Relaxed structures: CoPt

In CoPt, every Co atom was replaced by Mn or Ir. Each began in the structure of CoPt, and the atoms and the lattice relaxed within its symmetry.

CoPt (Pmma), spin-polarized, relaxed in LDA (VASP):
{"group": "Pmma", "cell": {"a": 4.22, "b": 2.653, "c": 4.514}, "sites": [["Co", "2e", 0.25, 0, 0.8344], ["Pt", "2f", 0.25, 0.5, 0.3187]]}

CoPt (Pmma), spin-polarized, relaxed in r2SCAN (our DFT code):
{"group": "Pmma", "cell": {"a": 4.291, "b": 2.685, "c": 4.638}, "sites": [["Co", "2e", 0.25, 0, 0.8389], ["Pt", "2f", 0.25, 0.5, 0.3214]]}

CoPt (Pmma), spin-polarized, relaxed in r2SCAN-L (VASP):
{"group": "Pmma", "cell": {"a": 4.311, "b": 2.703, "c": 4.634}, "sites": [["Co", "2e", 0.25, 0, 0.8386], ["Pt", "2f", 0.25, 0.5, 0.3205]]}

CoPt (Pmma), spin-polarized, relaxed in HSE06 (our DFT code):
{"group": "Pmma", "cell": {"a": 4.411, "b": 2.796, "c": 4.607}, "sites": [["Co", "2e", 0.25, 0, 0.8136], ["Pt", "2f", 0.25, 0.5, 0.3095]]}

CoPt (Pmma), spin-polarized, relaxed in HSEsol (our DFT code):
{"group": "Pmma", "cell": {"a": 4.359, "b": 2.755, "c": 4.564}, "sites": [["Co", "2e", 0.25, 0, 0.8165], ["Pt", "2f", 0.25, 0.5, 0.3116]]}

MnPt (Pmma), spin-polarized, not the ground state, unstable to distortion according to a learned potential, relaxed in PBEsol (our DFT code):
{"group": "Pmma", "cell": {"a": 4.464, "b": 2.888, "c": 4.499}, "sites": [["Mn", "2e", 0.25, 0, 0.774], ["Pt", "2f", 0.25, 0.5, 0.2768]]}

MnPt (Pmma), spin-polarized, not the ground state, unstable to distortion according to a learned potential, relaxed in LDA (VASP) (doubtful):
{"group": "Pmma", "cell": {"a": 4.163, "b": 2.621, "c": 4.578}, "sites": [["Mn", "2e", 0.25, 0, 0.8459], ["Pt", "2f", 0.25, 0.5, 0.3235]]}

MnPt (Pmma), spin-polarized, not the ground state, unstable to distortion according to a learned potential, relaxed in r2SCAN-L (VASP):
{"group": "Pmma", "cell": {"a": 4.533, "b": 2.971, "c": 4.531}, "sites": [["Mn", "2e", 0.25, 0, 0.7441], ["Pt", "2f", 0.25, 0.5, 0.2435]]}

IrPt (Pmma), relaxed in PBEsol (our DFT code):
{"group": "Pmma", "cell": {"a": 4.541, "b": 2.738, "c": 4.704}, "sites": [["Ir", "2e", 0.25, 0, 0.8383], ["Pt", "2f", 0.25, 0.5, 0.3317]]}

IrPt (Pmma), relaxed in LDA (VASP):
{"group": "Pmma", "cell": {"a": 4.527, "b": 2.73, "c": 4.689}, "sites": [["Ir", "2e", 0.25, 0, 0.8375], ["Pt", "2f", 0.25, 0.5, 0.3313]]}

IrPt (Pmma), relaxed in r2SCAN (our DFT code):
{"group": "Pmma", "cell": {"a": 4.573, "b": 2.749, "c": 4.718}, "sites": [["Ir", "2e", 0.25, 0, 0.84], ["Pt", "2f", 0.25, 0.5, 0.3325]]}

IrPt (Pmma), relaxed in r2SCAN-L (VASP):
{"group": "Pmma", "cell": {"a": 4.606, "b": 2.773, "c": 4.759}, "sites": [["Ir", "2e", 0.25, 0, 0.8399], ["Pt", "2f", 0.25, 0.5, 0.3327]]}

IrPt (Pmma), relaxed in HSE06 (our DFT code):
{"group": "Pmma", "cell": {"a": 4.579, "b": 2.74, "c": 4.67}, "sites": [["Ir", "2e", 0.25, 0, 0.8448], ["Pt", "2f", 0.25, 0.5, 0.3359]]}

IrPt (Pmma), relaxed in HSEsol (our DFT code):
{"group": "Pmma", "cell": {"a": 4.546, "b": 2.72, "c": 4.642}, "sites": [["Ir", "2e", 0.25, 0, 0.8438], ["Pt", "2f", 0.25, 0.5, 0.3354]]}

IrPt (Pmma), held on the lattice of CoPt, relaxed in PBEsol (our DFT code):
{"group": "Pmma", "cell": {"a": 4.254, "b": 2.673, "c": 4.557}, "sites": [["Ir", "2e", 0.25, 0, 0.8342], ["Pt", "2f", 0.25, 0.5, 0.3296]]}

IrPt (Pmma), held on the lattice of CoPt, relaxed in LDA (VASP):
{"group": "Pmma", "cell": {"a": 4.22, "b": 2.653, "c": 4.514}, "sites": [["Ir", "2e", 0.25, 0, 0.8332], ["Pt", "2f", 0.25, 0.5, 0.3292]]}

IrPt (Pmma), held on the lattice of CoPt, relaxed in r2SCAN (our DFT code):
{"group": "Pmma", "cell": {"a": 4.291, "b": 2.685, "c": 4.638}, "sites": [["Ir", "2e", 0.25, 0, 0.8359], ["Pt", "2f", 0.25, 0.5, 0.3302]]}

IrPt (Pmma), held on the lattice of CoPt, relaxed in r2SCAN-L (VASP):
{"group": "Pmma", "cell": {"a": 4.311, "b": 2.702, "c": 4.634}, "sites": [["Ir", "2e", 0.25, 0, 0.8347], ["Pt", "2f", 0.25, 0.5, 0.3296]]}

IrPt (Pmma), held on the lattice of CoPt, relaxed in HSE06 (our DFT code):
{"group": "Pmma", "cell": {"a": 4.412, "b": 2.796, "c": 4.609}, "sites": [["Ir", "2e", 0.25, 0, 0.8309], ["Pt", "2f", 0.25, 0.5, 0.3211]]}

IrPt (Pmma), held on the lattice of CoPt, relaxed in HSEsol (our DFT code):
{"group": "Pmma", "cell": {"a": 4.36, "b": 2.755, "c": 4.564}, "sites": [["Ir", "2e", 0.25, 0, 0.8301], ["Pt", "2f", 0.25, 0.5, 0.3217]]}
